Relaxed structures: Ge2As2Te5

Hydrostatic pressure was applied to Ge2As2Te5. The atoms and the lattice relaxed at each pressure.

Ge2As2Te5 (P-3m1), relaxed in LDA (GPAW):
{"group": "P-3m1", "cell": {"a": 4.065, "c": 16.2}, "sites": [["As", "2c", 0, 0, 0.1774], ["Ge", "2d", "1/3", "2/3", 0.3932], ["Te", "1b", 0, 0, 0.5], ["Te", "2d", "1/3", "2/3", 0.0825], ["Te", "2d", "1/3", "2/3", 0.7112]]}

Ge2As2Te5 (P-3m1), at 1.5 GPa, relaxed in rev-vdW-DF2 (Quantum ESPRESSO):
{"group": "P-3m1", "cell": {"a": 4.121, "c": 16.378}, "sites": [["As", "2c", 0, 0, 0.1761], ["Ge", "2d", "1/3", "2/3", 0.3927], ["Te", "1b", 0, 0, 0.5], ["Te", "2d", "1/3", "2/3", 0.0806], ["Te", "2d", "1/3", "2/3", 0.7118]]}

Ge2As2Te5 (P-3m1), at 1.5 GPa, relaxed in LDA (GPAW):
{"group": "P-3m1", "cell": {"a": 4.037, "c": 16.0}, "sites": [["As", "2c", 0, 0, 0.1759], ["Ge", "2d", "1/3", "2/3", 0.3927], ["Te", "1b", 0, 0, 0.5], ["Te", "2d", "1/3", "2/3", 0.0795], ["Te", "2d", "1/3", "2/3", 0.7121]]}

Ge2As2Te5 (P-3m1), at 3 GPa, relaxed in rev-vdW-DF2 (Quantum ESPRESSO):
{"group": "P-3m1", "cell": {"a": 4.091, "c": 16.194}, "sites": [["As", "2c", 0, 0, 0.175], ["Ge", "2d", "1/3", "2/3", 0.3925], ["Te", "1b", 0, 0, 0.5], ["Te", "2d", "1/3", "2/3", 0.0783], ["Te", "2d", "1/3", "2/3", 0.7124]]}

Ge2As2Te5 (P-3m1), at 3 GPa, relaxed in LDA (GPAW):
{"group": "P-3m1", "cell": {"a": 4.011, "c": 15.831}, "sites": [["As", "2c", 0, 0, 0.1749], ["Ge", "2d", "1/3", "2/3", 0.3925], ["Te", "1b", 0, 0, 0.5], ["Te", "2d", "1/3", "2/3", 0.0772], ["Te", "2d", "1/3", "2/3", 0.7127]]}

Ge2As2Te5 (P-3m1), at 6 GPa, relaxed in rev-vdW-DF2 (Quantum ESPRESSO):
{"group": "P-3m1", "cell": {"a": 4.036, "c": 15.908}, "sites": [["As", "2c", 0, 0, 0.1741], ["Ge", "2d", "1/3", "2/3", 0.3925], ["Te", "1b", 0, 0, 0.5], ["Te", "2d", "1/3", "2/3", 0.0753], ["Te", "2d", "1/3", "2/3", 0.7129]]}

Ge2As2Te5 (P-3m1), at 6 GPa, relaxed in LDA (GPAW):
{"group": "P-3m1", "cell": {"a": 3.96, "c": 15.631}, "sites": [["As", "2c", 0, 0, 0.1743], ["Ge", "2d", "1/3", "2/3", 0.3924], ["Te", "1b", 0, 0, 0.5], ["Te", "2d", "1/3", "2/3", 0.0752], ["Te", "2d", "1/3", "2/3", 0.713]]}
